Crystal record: Cs2PbZnBr6 (P4/mmm)

Cs2PbZnBr6 was derived from Cs2PbHgBr6 (P4/mmm; itself made from CsPbBr3 by substitution) by replacing Hg by Zn.

How was it computed?
VASP relaxed the cell in r2SCAN, with PBE PAW potentials (Zn, Br, Cs_sv, Pb_d), a 450 eV cutoff, Gaussian smearing of 0.1 eV. A copy was also relaxed with PBEsol (VASP) and the machine-learned potential PET-OMat-S.

Computing times, on virtual CPUs of a shared server
Method | k-points | One run
r2SCAN (VASP) | 6×6×3 | 3.8 min on 6 CPUs
PBEsol (VASP) | 6×6×3 | 4.2 min on 1 CPU
PET-OMat-S | n/a | under 1 s on 1 CPU
One run is the wall time to compute the 10-atom cell from scratch, at fixed geometry with those k-points, plus any analysis of its bands, orbitals and charges, which differs between methods.

A machine-learned potential finds that this structure, once disturbed, distorts and gains at least 61 meV per atom. Spin-orbit coupling is left out of the properties listed below, though the crystal holds Pb. The formation energy's elemental references include the Br2 molecule.

Where are the atoms?
Tetragonal, P4/mmm (No. 123), with a = 5.768 Å, c = 10.895 Å
Br 2e (0, 1/2, 1/2), 2h (1/2, 1/2, 0.2767), 2f (0, 1/2, 0)
Cs 2g (0, 0, 0.2732)
Zn 1d (1/2, 1/2, 1/2)
Pb 1c (1/2, 1/2, 0)

Zn has 6 Br at 2.43 to 2.88 Å; Pb has 6 Br at 2.88 to 3.01 Å.

What does the calculation predict?
Property | r2SCAN | PBEsol | PET-OMat-S
Band gap (eV) | 1.38 | 0.75 | n/a
Formation energy (eV/atom) | −1.533 | −1.348 | −1.365
Volume per atom (Å³) | 36.25 | 35.08 | 37.76
Bulk modulus (GPa) | n/a | n/a | 19
Harmonic-mean electron mass (m_e) | 0.356 | 0.348 | n/a
Harmonic-mean hole mass (m_e) | 0.23 | 0.19 | n/a

In r2SCAN the gap is indirect; the valence edge is mainly Br p and Pb s.

What is known of its stability?
At 0 K, PET-OMat-S finds it unstable, with imaginary vibration at the zone centre (down to 120i cm⁻¹).